Relaxed structures: RbLaAl2As2

In RbLaAl2As2, one As atom in 8 (3-fold site) was replaced by Sn, Sb or Pb. All runs used one cell of 24 atoms, in which the atoms and the lattice relaxed.

Sn substituting for As (3-fold site) in RbLaAl2As2 (Pm), 1 in 8, spin-polarized, relaxed in PBE (VASP):
24
Lattice="4.758 0 8.2837 -5.5899 8.2288 0.6507 -5.5899 -8.2288 0.6507" pbc="T T T"
Rb -1.927 0 0.342
Rb -6.769 -4.186 1.108
Rb -6.769 4.186 1.108
Rb -7.022 0 1.185
Sn 1.054 0 2.436
Al -2.725 -6.068 3.208
Al -2.725 6.068 3.208
Al -2.668 -2.047 3.276
Al -2.668 2.047 3.276
As -4.295 0 3.436
As -4.325 -4.044 3.451
As -4.325 4.044 3.451
La 0.17 -2.104 4.842
La 0.17 2.104 4.842
Al -2.348 -4.095 5.155
Al -2.337 0 5.193
Al -2.348 4.095 5.155
La -5.449 -2.04 5.504
La -5.449 2.04 5.504
Al -8.046 0 5.707
As -2.54 -6.175 6.568
As -2.554 -2.05 6.641
As -2.554 2.05 6.641
As -2.54 6.175 6.568

Sb substituting for As (3-fold site) in RbLaAl2As2 (Pm), 1 in 8, relaxed in PBE (VASP):
24
Lattice="4.784 0 8.1832 -5.6381 8.2583 0.6563 -5.6381 -8.2583 0.6563" pbc="T T T"
Rb -1.891 0 0.381
Rb -6.849 -4.206 1.099
Rb -6.849 4.206 1.099
Rb -7.088 0 1.219
Sb 1.132 0 2.414
Al -2.698 -6.066 3.206
Al -2.732 -2.06 3.239
Al -2.732 2.06 3.239
Al -2.698 6.066 3.206
As -4.359 -4.081 3.414
As -4.348 0 3.404
As -4.359 4.081 3.414
La 0.118 -2.091 4.763
La 0.118 2.091 4.763
Al -2.366 -4.099 5.139
Al -2.353 0 5.131
Al -2.366 4.099 5.139
La -5.507 -2.054 5.446
La -5.507 2.054 5.446
Al -8.008 0 5.631
As -2.633 -6.221 6.476
As -2.633 6.221 6.476
As -2.615 -2.051 6.591
As -2.615 2.051 6.591

Pb substituting for As (3-fold site) in RbLaAl2As2 (Pm), 1 in 8, relaxed in PBE (VASP):
24
Lattice="4.6737 0 8.314 -5.5595 8.2153 0.6934 -5.5595 -8.2153 0.6934" pbc="T T T"
Rb -2.164 0 0.3
Rb -6.717 -4.208 1.153
Rb -6.717 4.208 1.153
Rb -7.028 0 1.262
Pb 0.919 0 2.343
Al -2.721 -6.026 3.248
Al -2.721 6.026 3.248
Al -2.664 -2.034 3.32
Al -2.664 2.034 3.32
As -4.332 -4.021 3.529
As -4.297 0 3.515
As -4.332 4.021 3.529
La 0.162 -2.111 4.894
La 0.162 2.111 4.894
Al -2.357 -4.079 5.22
Al -2.357 4.079 5.22
Al -2.327 0 5.265
La -5.423 -2.035 5.602
La -5.423 2.035 5.602
Al -8.053 0 5.768
As -2.517 -6.178 6.621
As -2.517 6.178 6.621
As -2.522 -2.045 6.731
As -2.522 2.045 6.731
